Crystal record: Hf6C5N (C2/m)

This crystal was modelled from TiN (Fm-3m) by replacing 83.3% of the N by C in an ordered pattern, then replacing Ti by Hf.

How was it computed?
We optimised the atoms and lattice with plane-wave LDA, keeping the symmetry. For comparison we relaxed it with the machine-learned potential PET-OMat-S and r2SCAN.

Computing times, on virtual CPUs of a shared Intel Xeon (Granite Rapids) server
Method | k-points | One run
LDA | 8×8×7 | 5.2 min on 2 CPUs
r2SCAN | 8×8×7 | 2.4 min on 4 CPUs
PET-OMat-S | n/a | under 1 s on 1 CPU
One run is the wall time to compute the 12-atom cell from scratch, at fixed geometry with those k-points, plus any analysis of its bands, orbitals and charges, which differs between methods.

The density of states is a broadened average over interpolated bands, and can be 20% or more from the value at the Fermi level itself. The formation energy's elemental references include diamond-cubic C.

Where are the atoms?
The crystal is monoclinic (C2/m). Its primitive cell in extended XYZ format, in Å:
12
Lattice="-2.2785 -2.2794 4.558 4.558 -2.2794 -2.2785 2.2784 4.5577 2.2784" pbc="T T T"
C 2.279 2.279 2.279
C 2.279 -0.001 4.558
C 4.558 -0.001 2.279
C 2.277 0 0.002
C 2.282 -2.28 2.277
N 0 0 2.279
Hf 4.557 -0.002 4.557
Hf 2.276 2.275 4.555
Hf 4.556 2.278 2.278
Hf 0.001 0 4.559
Hf 2.28 0 2.28
Hf 4.56 0.003 0.003

What is known of its stability?
At 0 K, PET-OMat-S finds no imaginary vibration at the zone centre.

What does the calculation predict?
Property | LDA | PET-OMat-S | r2SCAN
Formation energy (eV/atom) | −1.234 | −1.190 | −1.316
Volume per atom (Å³) | 11.84 | 12.39 | 12.35
Bulk modulus (GPa) | n/a | 240 | n/a
Density of states within 0.4 eV of E_F (states/eV per atom) | 0.16 | n/a | 0.13

It has no band gap in LDA, and the states at the Fermi level are mainly Hf d and C p.